Relaxed structures: MoC

A uniaxial stress strained MoC along [0001]. Positive strain is tensile. The atoms and the rest of the lattice relaxed, so that the only stress is the imposed one.

MoC (P-6m2), -1% uniaxial strain along [0001], relaxed in PBE (VASP):
{"group": "P-6m2", "cell": {"a": 2.923, "c": 2.799}, "sites": [["C", "1b", 0, 0, 0.5], ["Mo", "1e", "2/3", "1/3", 0]]}

MoC (P-6m2), -1% uniaxial strain along [0001], relaxed in LDA (GPAW):
{"group": "P-6m2", "cell": {"a": 2.878, "c": 2.758}, "sites": [["C", "1b", 0, 0, 0.5], ["Mo", "1e", "2/3", "1/3", 0]]}

MoC (P-6m2), -1% uniaxial strain along [0001], relaxed in r2SCAN (GPAW):
{"group": "P-6m2", "cell": {"a": 2.917, "c": 2.788}, "sites": [["C", "1b", 0, 0, 0.5], ["Mo", "1e", "2/3", "1/3", 0]]}

MoC (P-6m2), -0.5% uniaxial strain along [0001], relaxed in PBE (VASP):
{"group": "P-6m2", "cell": {"a": 2.92, "c": 2.813}, "sites": [["C", "1b", 0, 0, 0.5], ["Mo", "1e", "2/3", "1/3", 0]]}

MoC (P-6m2), -0.5% uniaxial strain along [0001], relaxed in LDA (GPAW):
{"group": "P-6m2", "cell": {"a": 2.875, "c": 2.772}, "sites": [["C", "1b", 0, 0, 0.5], ["Mo", "1e", "2/3", "1/3", 0]]}

MoC (P-6m2), -0.5% uniaxial strain along [0001], relaxed in r2SCAN (GPAW):
{"group": "P-6m2", "cell": {"a": 2.914, "c": 2.802}, "sites": [["C", "1b", 0, 0, 0.5], ["Mo", "1e", "2/3", "1/3", 0]]}

MoC (P-6m2), +0.5% uniaxial strain along [0001], relaxed in PBE (VASP):
{"group": "P-6m2", "cell": {"a": 2.914, "c": 2.842}, "sites": [["C", "1b", 0, 0, 0.5], ["Mo", "1e", "2/3", "1/3", 0]]}

MoC (P-6m2), +0.5% uniaxial strain along [0001], relaxed in LDA (GPAW):
{"group": "P-6m2", "cell": {"a": 2.869, "c": 2.8}, "sites": [["C", "1b", 0, 0, 0.5], ["Mo", "1e", "2/3", "1/3", 0]]}

MoC (P-6m2), +0.5% uniaxial strain along [0001], relaxed in r2SCAN (GPAW):
{"group": "P-6m2", "cell": {"a": 2.908, "c": 2.83}, "sites": [["C", "1b", 0, 0, 0.5], ["Mo", "1e", "2/3", "1/3", 0]]}

MoC (P-6m2), +1% uniaxial strain along [0001], relaxed in PBE (VASP):
{"group": "P-6m2", "cell": {"a": 2.911, "c": 2.856}, "sites": [["C", "1b", 0, 0, 0.5], ["Mo", "1e", "2/3", "1/3", 0]]}

MoC (P-6m2), +1% uniaxial strain along [0001], relaxed in LDA (GPAW):
{"group": "P-6m2", "cell": {"a": 2.866, "c": 2.814}, "sites": [["C", "1b", 0, 0, 0.5], ["Mo", "1e", "2/3", "1/3", 0]]}

MoC (P-6m2), +1% uniaxial strain along [0001], relaxed in r2SCAN (GPAW):
{"group": "P-6m2", "cell": {"a": 2.906, "c": 2.844}, "sites": [["C", "1b", 0, 0, 0.5], ["Mo", "1e", "2/3", "1/3", 0]]}

MoC (P-6m2), +1% uniaxial strain along [0001], other dimensions held, relaxed in PBE (VASP):
{"group": "P-6m2", "cell": {"a": 2.917, "c": 2.856}, "sites": [["C", "1b", 0, 0, 0.5], ["Mo", "1e", "2/3", "1/3", 0]]}

MoC (P-6m2), +1% uniaxial strain along [0001], other dimensions held, relaxed in LDA (GPAW):
{"group": "P-6m2", "cell": {"a": 2.872, "c": 2.814}, "sites": [["C", "1b", 0, 0, 0.5], ["Mo", "1e", "2/3", "1/3", 0]]}

MoC (P-6m2), +1% uniaxial strain along [0001], other dimensions held, relaxed in r2SCAN (GPAW):
{"group": "P-6m2", "cell": {"a": 2.911, "c": 2.844}, "sites": [["C", "1b", 0, 0, 0.5], ["Mo", "1e", "2/3", "1/3", 0]]}
